Relaxed structures: GaIn3O6

In GaIn3O6, every Ga atom was replaced by Sc or Lu. Each began in the structure of GaIn3O6, and the atoms and the lattice relaxed within its symmetry.

LuIn3O6 (Cm), held on the lattice of GaIn3O6, relaxed in PBE (VASP):
{"group": "Cm", "cell": {"a": 11.63, "b": 3.299, "c": 7.183, "beta": 105.6}, "sites": [["In", "2a", 0.1404, 0, 0.8358], ["In", "2a", 0.1455, 0.5, 0.34], ["In", "2a", 0.3603, 0.5, 0.1702], ["Lu", "2a", 0.3528, 0, 0.666], ["O", "2a", 0.0313, 0.5, 0.8051], ["O", "2a", 0.1505, 0, 0.5327], ["O", "2a", 0.2106, 0, 0.1495], ["O", "2a", 0.2929, 0.5, 0.8496], ["O", "2a", 0.3451, 0.5, 0.4687], ["O", "2a", 0.4707, 0, 0.1824]]}
